Relaxed structures: LaAlO3

In LaAlO3, one Al atom in 8 was replaced by Sc, Ge or Cd. All runs used one cell of 40 atoms, in which the atoms and the lattice relaxed.

Sc substituting for Al in LaAlO3 (R-3c), 1 in 8, relaxed in PBEsol (VASP):
{"group": "R-3", "cell": {"a": 10.813, "c": 13.144}, "sites": [["Al", "3b", 0, 0, 0.5], ["Al", "9d", 0, 0.5, 0.5], ["Al", "9e", 0, 0.5, 0], ["La", "6c", 0, 0, 0.2506], ["La", "18f", 0.0064, 0.5037, 0.2501], ["O", "18f", 0.0052, 0.2756, 0.7429], ["O", "18f", 0.0067, 0.2298, 0.2449], ["O", "18f", 0.0558, 0.175, 0.9124], ["O", "18f", 0.0695, 0.9032, 0.4171], ["Sc", "3a", 0, 0, 0]]}

Ge substituting for Al in LaAlO3 (R-3c), 1 in 8, relaxed in PBEsol (VASP):
{"group": "R-3", "cell": {"a": 10.704, "c": 13.091}, "sites": [["Al", "3b", 0, 0, 0.5], ["Al", "9d", 0, 0.5, 0.5], ["Al", "9e", 0, 0.5, 0], ["Ge", "3a", 0, 0, 0], ["La", "6c", 0, 0, 0.2526], ["La", "18f", 0.0041, 0.5026, 0.2492], ["O", "18f", 0, 0.2408, 0.2492], ["O", "18f", 0.0011, 0.2597, 0.7496], ["O", "18f", 0.0711, 0.1653, 0.9173], ["O", "18f", 0.0755, 0.9089, 0.4168]]}

Cd substituting for Al in LaAlO3 (R-3c), 1 in 8, spin-polarized, relaxed in PBEsol (VASP):
{"group": "R-3", "cell": {"a": 10.886, "c": 13.179}, "sites": [["Al", "3b", 0, 0, 0.5], ["Al", "9d", 0, 0.5, 0.5], ["Al", "9e", 0, 0.5, 0], ["Cd", "3a", 0, 0, 0], ["La", "6c", 0, 0, 0.2474], ["La", "18f", 0.0099, 0.5068, 0.2511], ["O", "18f", 0.0078, 0.2785, 0.7395], ["O", "18f", 0.0094, 0.229, 0.2429], ["O", "18f", 0.0474, 0.1803, 0.9085], ["O", "18f", 0.0713, 0.9048, 0.4173]]}
